Relaxed structures: ZrNi

Films of ZrNi with (001) faces were cut to different thicknesses. Each has the bulk's composition, and bare surfaces. The in-plane lattice was held at the bulk's, and all atoms relaxed.

ZrNi (Cmcm), relaxed in PBE (VASP):
{"group": "Cmcm", "cell": {"a": 3.302, "b": 9.988, "c": 4.075}, "sites": [["Ni", "4c", 0, 0.083, 0.25], ["Zr", "4c", 0, 0.3611, 0.25]]}

The (001) surface of ZrNi (Cmcm), 6.1 Å film, relaxed in PBE (VASP):
6
Lattice="5.2596 0 0 -1.0362 3.1347 0 0 0 17.0749" pbc="T T F"
Ni 0.77 0.255 6.6
Zr 3.452 1.141 6.612
Zr 0.821 2.01 8.537
Ni 3.392 2.86 8.537
Ni 0.77 0.255 10.475
Zr 3.452 1.141 10.462

The (001) surface of ZrNi (Cmcm), 8.1 Å film, relaxed in PBE (VASP):
8
Lattice="5.2596 0 0 -1.0362 3.1347 0 0 0 19.1123" pbc="T T F"
Ni 0.811 0.268 6.582
Zr 3.482 1.151 6.614
Zr 0.826 2.012 8.505
Ni 3.444 2.877 8.523
Ni 0.779 0.258 10.589
Zr 3.398 1.123 10.607
Zr 0.742 1.984 12.498
Ni 3.412 2.867 12.53

The (001) surface of ZrNi (Cmcm), 10.2 Å film, relaxed in PBE (VASP):
10
Lattice="5.2596 0 0 -1.0362 3.1347 0 0 0 21.1498" pbc="T T F"
Ni 0.79 0.261 6.581
Zr 3.456 1.142 6.619
Zr 0.813 2.007 8.506
Ni 3.415 2.867 8.518
Ni 0.744 0.246 10.575
Zr 3.414 1.129 10.575
Zr 0.813 2.007 12.644
Ni 3.415 2.867 12.632
Zr 3.456 1.142 14.53
Ni 0.79 0.261 14.569

The (001) surface of ZrNi (Cmcm), 12.2 Å film, relaxed in PBE (VASP):
12
Lattice="5.2596 0 0 -1.0362 3.1347 0 0 0 23.1872" pbc="T T F"
Ni 0.822 0.272 6.58
Zr 3.49 1.154 6.615
Zr 0.837 2.015 8.508
Ni 3.435 2.874 8.517
Ni 0.776 0.257 10.564
Zr 3.43 1.134 10.58
Zr 0.793 2.001 12.608
Ni 3.447 2.878 12.623
Ni 0.788 0.26 14.67
Zr 3.387 1.12 14.679
Zr 0.733 1.981 16.572
Ni 3.401 2.863 16.607
